Relaxed structures: Y3In2AlN6

In Y3In2AlN6, every Al atom was replaced by B or Ga. Each began in the structure of Y3In2AlN6, and the atoms and the lattice relaxed within its symmetry.

Y3In2AlN6 (P4mm), unstable to distortion according to a learned potential, relaxed in PBE (VASP):
{"group": "P4mm", "cell": {"a": 3.404, "c": 13.882}, "sites": [["Al", "1a", 0, 0, 0.3363], ["In", "1b", 0.5, 0.5, 0.4912], ["In", "1b", 0.5, 0.5, 0.8313], ["N", "1a", 0, 0, 0.187], ["N", "1a", 0, 0, 0.4806], ["N", "1a", 0, 0, 0.8299], ["N", "1b", 0.5, 0.5, 0.0047], ["N", "1b", 0.5, 0.5, 0.3394], ["N", "1b", 0.5, 0.5, 0.6597], ["Y", "1a", 0, 0, 0.0009], ["Y", "1a", 0, 0, 0.6562], ["Y", "1b", 0.5, 0.5, 0.1828]]}

Y3In2AlN6 (P4mm), unstable to distortion according to a learned potential, relaxed in r2SCAN (VASP):
{"group": "P4mm", "cell": {"a": 3.386, "c": 13.811}, "sites": [["Al", "1a", 0, 0, 0.3368], ["In", "1b", 0.5, 0.5, 0.4914], ["In", "1b", 0.5, 0.5, 0.8309], ["N", "1a", 0, 0, 0.1878], ["N", "1a", 0, 0, 0.4809], ["N", "1a", 0, 0, 0.8297], ["N", "1b", 0.5, 0.5, 0.0034], ["N", "1b", 0.5, 0.5, 0.3398], ["N", "1b", 0.5, 0.5, 0.6596], ["Y", "1a", 0, 0, 0.0005], ["Y", "1a", 0, 0, 0.6562], ["Y", "1b", 0.5, 0.5, 0.183]]}

Y3In2BN6 (P4mm), unstable to distortion according to a learned potential, relaxed in r2SCAN (VASP):
{"group": "P4mm", "cell": {"a": 3.5, "c": 13.014}, "sites": [["B", "1a", 0, 0, 0.3341], ["In", "1b", 0.5, 0.5, 0.4888], ["In", "1b", 0.5, 0.5, 0.8306], ["N", "1a", 0, 0, 0.2203], ["N", "1a", 0, 0, 0.4521], ["N", "1a", 0, 0, 0.8264], ["N", "1b", 0.5, 0.5, 0.0037], ["N", "1b", 0.5, 0.5, 0.3423], ["N", "1b", 0.5, 0.5, 0.6535], ["Y", "1a", 0, 0, 0.0049], ["Y", "1a", 0, 0, 0.6478], ["Y", "1b", 0.5, 0.5, 0.1955]]}

Y3In2GaN6 (P4mm), unstable to distortion according to a learned potential, relaxed in r2SCAN (VASP):
{"group": "P4mm", "cell": {"a": 3.402, "c": 13.833}, "sites": [["Ga", "1a", 0, 0, 0.3369], ["In", "1b", 0.5, 0.5, 0.4924], ["In", "1b", 0.5, 0.5, 0.8316], ["N", "1a", 0, 0, 0.1812], ["N", "1a", 0, 0, 0.484], ["N", "1a", 0, 0, 0.8296], ["N", "1b", 0.5, 0.5, 0.0024], ["N", "1b", 0.5, 0.5, 0.3405], ["N", "1b", 0.5, 0.5, 0.66], ["Y", "1a", 0, 0, 0.0005], ["Y", "1a", 0, 0, 0.6581], ["Y", "1b", 0.5, 0.5, 0.1828]]}
